Relaxed structures: CoSi

The amount of Sb in CoSi was varied, by putting it in place of one Co atom in cells of 32, 16 and 8 atoms. In each cell the atoms and the lattice relaxed.

CoSi (P213), relaxed in PBEsol (our DFT code):
{"group": "P2_13", "cell": {"a": 4.386}, "sites": [["Co", "4a", 0.1457, 0.8543, 0.3543], ["Si", "4a", 0.1567, 0.6567, 0.8433]]}

CoSi (P213), relaxed in WC (Quantum ESPRESSO):
{"group": "P2_13", "cell": {"a": 4.394}, "sites": [["Co", "4a", 0.1456, 0.8544, 0.3544], ["Si", "4a", 0.1568, 0.6568, 0.8432]]}

Sb substituting for Co in CoSi (P213), 6.25% Sb, relaxed in PBEsol (our DFT code):
{"group": "R3", "cell": {"a": 12.589, "c": 7.741}, "sites": [["Co", "9b", 0.0016, 0.4953, 0.6049], ["Co", "9b", 0.0149, 0.1374, 0.1353], ["Co", "9b", 0.0196, 0.6366, 0.1365], ["Co", "9b", 0.0366, 0.2116, 0.4682], ["Co", "9b", 0.189, 0.472, 0.4642], ["Sb", "3a", 0, 0, 0.5987], ["Si", "3a", 0, 0, 0.9332], ["Si", "9b", 0.0482, 0.3503, 0.699], ["Si", "9b", 0.0619, 0.8415, 0.7087], ["Si", "9b", 0.1461, 0.6938, 0.6924], ["Si", "9b", 0.149, 0.1296, 0.3381], ["Si", "9b", 0.1679, 0.3381, 0.2421]]}

Sb substituting for Co in CoSi (P213), 6.25% Sb, relaxed in r2SCAN (our DFT code):
{"group": "R3", "cell": {"a": 12.579, "c": 7.743}, "sites": [["Co", "9b", 0.0015, 0.4953, 0.6049], ["Co", "9b", 0.0149, 0.1372, 0.1352], ["Co", "9b", 0.0193, 0.6366, 0.1366], ["Co", "9b", 0.0363, 0.2108, 0.4688], ["Co", "9b", 0.1893, 0.4718, 0.4639], ["Sb", "3a", 0, 0, 0.5983], ["Si", "3a", 0, 0, 0.9327], ["Si", "9b", 0.0478, 0.35, 0.6996], ["Si", "9b", 0.0622, 0.8416, 0.7089], ["Si", "9b", 0.1464, 0.694, 0.6925], ["Si", "9b", 0.1495, 0.1305, 0.3374], ["Si", "9b", 0.1675, 0.3374, 0.2418]]}

Sb substituting for Co in CoSi (P213), 12.5% Sb, relaxed in PBEsol (our DFT code):
{"group": "R3", "cell": {"a": 6.452, "c": 15.571}, "sites": [["Co", "3a", 0, 0, 0.9467], ["Co", "9b", 0.0698, 0.3966, 0.847], ["Co", "9b", 0.1254, 0.3811, 0.3517], ["Sb", "3a", 0, 0, 0.4482], ["Si", "3a", 0, 0, 0.2808], ["Si", "3a", 0, 0, 0.7952], ["Si", "9b", 0.0315, 0.6255, 0.2449], ["Si", "9b", 0.1129, 0.6753, 0.7328]]}

Sb substituting for Co in CoSi (P213), 12.5% Sb, relaxed in r2SCAN (our DFT code):
{"group": "R3", "cell": {"a": 6.456, "c": 15.573}, "sites": [["Co", "3a", 0, 0, 0.9466], ["Co", "9b", 0.0678, 0.3961, 0.8466], ["Co", "9b", 0.1281, 0.3798, 0.352], ["Sb", "3a", 0, 0, 0.4484], ["Si", "3a", 0, 0, 0.2806], ["Si", "3a", 0, 0, 0.7952], ["Si", "9b", 0.0294, 0.6268, 0.2449], ["Si", "9b", 0.1147, 0.6774, 0.7328]]}

Sb substituting for Co in CoSi (P213), 12.5% Sb, relaxed in OFR2 (VASP):
{"group": "R3", "cell": {"a": 6.466, "c": 15.529}, "sites": [["Co", "3a", 0, 0, 0.9463], ["Co", "9b", 0.0658, 0.3951, 0.8469], ["Co", "9b", 0.1311, 0.3814, 0.352], ["Sb", "3a", 0, 0, 0.4476], ["Si", "3a", 0, 0, 0.2798], ["Si", "3a", 0, 0, 0.7951], ["Si", "9b", 0.0295, 0.6253, 0.2449], ["Si", "9b", 0.1168, 0.6796, 0.7332]]}

Sb substituting for Co in CoSi (P213), 25% Sb, relaxed in PBEsol (our DFT code):
{"group": "R3", "cell": {"a": 6.386, "c": 9.666}, "sites": [["Co", "9b", 0.0664, 0.5553, 0.042], ["Sb", "3a", 0, 0, 0.8506], ["Si", "3a", 0, 0, 0.5809], ["Si", "9b", 0.0796, 0.494, 0.8142]]}

Sb substituting for Co in CoSi (P213), 25% Sb, relaxed in WC (Quantum ESPRESSO):
{"group": "R3", "cell": {"a": 6.413, "c": 9.738}, "sites": [["Co", "9b", 0.0668, 0.5499, 0.0422], ["Sb", "3a", 0, 0, 0.8493], ["Si", "3a", 0, 0, 0.5823], ["Si", "9b", 0.0772, 0.5039, 0.8139]]}
